Cubic Cs2AuRhCl6 from first principles

Cs2AuRhCl6 was modelled from Rb2AgRhCl6 (Fm-3m) by replacing Rb by Cs, then replacing Ag by Au.

We optimised the atoms and lattice with plane-wave r2SCAN in VASP, keeping the symmetry. We then ran the hybrid HSE06 (VASP) on the result. For comparison we relaxed it with PBEsol (VASP) and the machine-learned potential PET-OMat-S.

Computing times, on virtual CPUs of a shared Intel Xeon server
Method | k-points | One run
r2SCAN (VASP) | 6×6×6 | not given
PBEsol (VASP) | 6×6×6 | not given
rSCAN (VASP) | 6×6×6 | not given
HSE06 (VASP) | 3×3×3 | not given
PET-OMat-S | n/a | under 1 s on 1 CPU
PBEsol+DMFT (w2dynamics) | 6×6×6 | 18 min on 8 CPUs
One run is the wall time to compute the 10-atom cell from scratch, at fixed geometry with those k-points, plus any analysis of its bands, orbitals and charges, which differs between methods. DMFT's k-points and times are for primitive cells, which can have fewer atoms, and one run covers its bands and all the iterations of its loop.

A machine-learned potential finds that this structure, once disturbed, distorts and gains at least 47 meV per atom. Optical values are for the mean permittivity over polarisations, from direct transitions, broadened by 0.1 eV or more, and lack excitons, local fields and phonons. They have a k-mesh of their own (8×8×8), which can leave them a few per cent off. The onset of absorption is not the band gap. In tests on known crystals, it was typically 23% too low in PBEsol and 8% too low in r2SCAN. In tests on known crystals, the index and extinction at 193 nm were typically 0.1 off, and at times 0.6. A method whose gap is too narrow can find absorption in a crystal that is really transparent at that wavelength. The density of states is a broadened average over interpolated bands, and can be 20% or more from the value at the Fermi level itself.

Cubic, Fm-3m (No. 225), with a = 10.150 Å
Cl 24e (0, 0, 0.2635)
Cs 8c (1/4, 1/4, 1/4)
Rh 4b (0, 0, 1/2)
Au 4a (0, 0, 0)

Property | Method and value
Band gap (eV) | r2SCAN gives 0.41, HSE06 gives 1.14, PBEsol gives 0.00
Formation energy (eV/atom) | r2SCAN gives −1.294, PBEsol gives −1.112, PET-OMat-S gives −1.210
Volume per atom (Å³) | r2SCAN gives 26.14, PBEsol gives 24.92, PET-OMat-S gives 27.21
Onset of strong absorption (10 per μm), in eV | r2SCAN gives 1.37
Reflectance at 589 nm (%) | r2SCAN gives 47.0, PBEsol gives 50.4
Refractive index at 589 nm | r2SCAN gives 2.05, PBEsol gives 1.37
Extinction coefficient at 193 nm | r2SCAN gives 0.27, PBEsol gives 0.42
Density of states at E_F (states/eV per atom) | PBEsol gives 0.82
Highest phonon at Γ (cm⁻¹) | PBEsol gives 291, PET-OMat-S gives 255

In r2SCAN the valence edge is mainly Rh d and Cl p; the conduction edge is mainly Rh d and Au s. Dynamical mean-field theory (PBEsol+DMFT in w2dynamics; U = 4.5 eV and J = 0.67 eV on Rh d; a static U of 4 eV on Cl p) describes the paramagnet at 600 K. Such results depend on U and J, and a gap is typically 0.6 eV off. The paramagnet is an insulator, whose states are 54% Rh d just below the gap and 49% just above. It has a gap of about 0.4 eV and no large unscreened d moment.

At 0 K, PBEsol finds no imaginary vibration at the zone centre, though PET-OMat-S finds it unstable against strain.